Relaxed structures: InSb

In InSb, every Sb atom was replaced by N or Bi. Each began in the structure of InSb, and the atoms and the lattice relaxed within its symmetry.

InSb (P42/mnm), relaxed in r2SCAN+rVV10 (VASP):
{"group": "P4_2/mnm", "cell": {"a": 7.962, "c": 4.633}, "sites": [["In", "4f", 0.1762, 0.1762, 0], ["Sb", "4g", 0.1823, 0.8177, 0]]}

InSb (P42/mnm), relaxed in mBEEF (VASP):
{"group": "P4_2/mnm", "cell": {"a": 8.001, "c": 4.631}, "sites": [["In", "4f", 0.1786, 0.1786, 0], ["Sb", "4g", 0.1792, 0.8208, 0]]}

InSb (P42/mnm), relaxed in HSE06 (VASP):
{"group": "P4_2/mnm", "cell": {"a": 7.999, "c": 4.631}, "sites": [["In", "4f", 0.1767, 0.1767, 0], ["Sb", "4g", 0.1809, 0.8191, 0]]}

InSb (P42/mnm), relaxed in LDA (SIESTA):
{"group": "P4_2/mnm", "cell": {"a": 7.909, "c": 4.6}, "sites": [["In", "4f", 0.1769, 0.1769, 0], ["Sb", "4g", 0.1813, 0.8187, 0]]}

InN (P42/mnm), relaxed in r2SCAN (VASP):
{"group": "P4_2/mnm", "cell": {"a": 6.069, "c": 3.552}, "sites": [["In", "4f", 0.1829, 0.1829, 0], ["N", "4g", 0.1791, 0.8209, 0]]}

InN (P42/mnm), relaxed in PBEsol (VASP):
{"group": "P4_2/mnm", "cell": {"a": 6.056, "c": 3.539}, "sites": [["In", "4f", 0.1831, 0.1831, 0], ["N", "4g", 0.1786, 0.8214, 0]]}

InN (P42/mnm), relaxed in mBEEF (VASP):
{"group": "P4_2/mnm", "cell": {"a": 6.08, "c": 3.543}, "sites": [["In", "4f", 0.1824, 0.1824, 0], ["N", "4g", 0.1788, 0.8212, 0]]}

InN (P42/mnm), relaxed in LDA (SIESTA):
{"group": "P4_2/mnm", "cell": {"a": 6.026, "c": 3.535}, "sites": [["In", "4f", 0.1838, 0.1838, 0], ["N", "4g", 0.1786, 0.8214, 0]]}

InBi (P42/mnm), relaxed in r2SCAN (VASP):
{"group": "P4_2/mnm", "cell": {"a": 8.244, "c": 4.793}, "sites": [["Bi", "4g", 0.1807, 0.8193, 0], ["In", "4f", 0.1772, 0.1772, 0]]}

InBi (P42/mnm), relaxed in r2SCAN+rVV10 (VASP):
{"group": "P4_2/mnm", "cell": {"a": 8.189, "c": 4.777}, "sites": [["Bi", "4g", 0.1811, 0.8189, 0], ["In", "4f", 0.1774, 0.1774, 0]]}

InBi (P42/mnm), relaxed in mBEEF (VASP):
{"group": "P4_2/mnm", "cell": {"a": 8.214, "c": 4.793}, "sites": [["Bi", "4g", 0.1789, 0.8211, 0], ["In", "4f", 0.1796, 0.1796, 0]]}

InBi (P42/mnm), relaxed in B1WC (VASP):
{"group": "P4_2/mnm", "cell": {"a": 8.141, "c": 4.732}, "sites": [["Bi", "4g", 0.1803, 0.8197, 0], ["In", "4f", 0.1777, 0.1777, 0]]}

InBi (P42/mnm), relaxed in HSE06 (VASP):
{"group": "P4_2/mnm", "cell": {"a": 8.245, "c": 4.777}, "sites": [["Bi", "4g", 0.1799, 0.8201, 0], ["In", "4f", 0.1776, 0.1776, 0]]}

InBi (P42/mnm), relaxed in LDA (SIESTA):
{"group": "P4_2/mnm", "cell": {"a": 8.144, "c": 4.738}, "sites": [["Bi", "4g", 0.1802, 0.8198, 0], ["In", "4f", 0.1777, 0.1777, 0]]}

InBi (P42/mnm), held on the lattice of InSb, relaxed in r2SCAN (VASP):
{"group": "P4_2/mnm", "cell": {"a": 8.005, "c": 4.647}, "sites": [["Bi", "4g", 0.1818, 0.8182, 0], ["In", "4f", 0.1769, 0.1769, 0]]}

InBi (P42/mnm), held on the lattice of InSb, relaxed in mBEEF (VASP):
{"group": "P4_2/mnm", "cell": {"a": 8.003, "c": 4.63}, "sites": [["Bi", "4g", 0.1788, 0.8212, 0], ["In", "4f", 0.1796, 0.1796, 0]]}

InBi (P42/mnm), held on the lattice of InSb, relaxed in HSE06 (VASP):
{"group": "P4_2/mnm", "cell": {"a": 8.002, "c": 4.631}, "sites": [["Bi", "4g", 0.1812, 0.8188, 0], ["In", "4f", 0.177, 0.177, 0]]}

InBi (P42/mnm), held on the lattice of InSb, relaxed in LDA (SIESTA):
{"group": "P4_2/mnm", "cell": {"a": 7.909, "c": 4.601}, "sites": [["Bi", "4g", 0.1815, 0.8185, 0], ["In", "4f", 0.1773, 0.1773, 0]]}
